Computed properties of NiBiSe (Pmn21)

The starting structure is a calculated one from the Alexandria database (agm002114048).

How was it computed?
r2SCAN: meta-GGA DFT, gave the structure
HSE06: hybrid DFT, relaxed for itself
PBEsol: plane-wave DFT, relaxed for itself
SevenNet-0: machine-learned potential, relaxed for itself

Computing times, on virtual CPUs of a shared AMD EPYC server
Method | k-points | One run
r2SCAN | 10×8×6 | 2.1 min on 1 CPU
PBEsol | 10×8×6 | 82 s on 1 CPU
r2SCAN+rVV10 | 10×8×6 | 71 s on 1 CPU
HSE06 | 8×7×5 | 92 s on 6 CPUs
SevenNet-0 | n/a | under 1 s on 1 CPU
PBEsol+DMFT (w2dynamics) | 10×8×6 | not given
One run is the wall time to compute the 6-atom cell from scratch, at fixed geometry with those k-points, plus any analysis of its bands, orbitals and charges, which differs between methods. DMFT's k-points and times are for primitive cells, which can have fewer atoms, and one run covers its bands and all the iterations of its loop.

The properties listed below are for a state with no moment on Ni. HSE06 tends to make a metal's bands too wide and its moments too large, so a GGA is often nearer to measurement. The density of states is a broadened average over interpolated bands, and can be 20% or more from the value at the Fermi level itself.

Where are the atoms?
The crystal is orthorhombic (Pmn21). Its primitive cell in extended XYZ format, in Å:
6
Lattice="3.8735 0 0 0 5.1649 0 0 0 6.2171" pbc="T T T"
Ni 0 1.48 2.275
Ni 1.937 3.685 5.384
Se 0 2.408 4.519
Se 1.937 2.757 1.411
Bi 0 0.134 6.213
Bi 1.937 5.031 3.104

What does the calculation predict?
Property | r2SCAN | HSE06 | PBEsol | SevenNet-0
Formation energy (eV/atom) | −0.247 | −0.269 | −0.271 | −0.233
Volume per atom (Å³) | 20.73 | 20.43 | 20.12 | 20.87
Bulk modulus (GPa) | n/a | 91 | 96 | 81
Density of states within 0.4 eV of E_F (states/eV per atom) | 0.52 | 0.42 | 0.54 | n/a
Shear modulus (GPa) | n/a | 40 | 38 | 15
Debye temperature from elasticity (K) | n/a | 251 | 244 | 159

It has no band gap in r2SCAN. It has none in HSE06 either. Dynamical mean-field theory (PBEsol+DMFT in w2dynamics; U = 8.5 eV and J = 0.93 eV on Ni d; a static U of 3 eV on Se p) describes the paramagnet at 600 K. Such results depend on U and J, and some true Mott insulators stay metals. The paramagnet is a Fermi liquid. It has a mass enhancement of 1.3 and no large unscreened d moment.

What has been measured?
A sample of this composition has been made, with a cell that fits P213 (quoted by Garcia i Sobany, 2009).

What is known of its stability?
At 0 K, r2SCAN finds no imaginary vibration at the zone centre.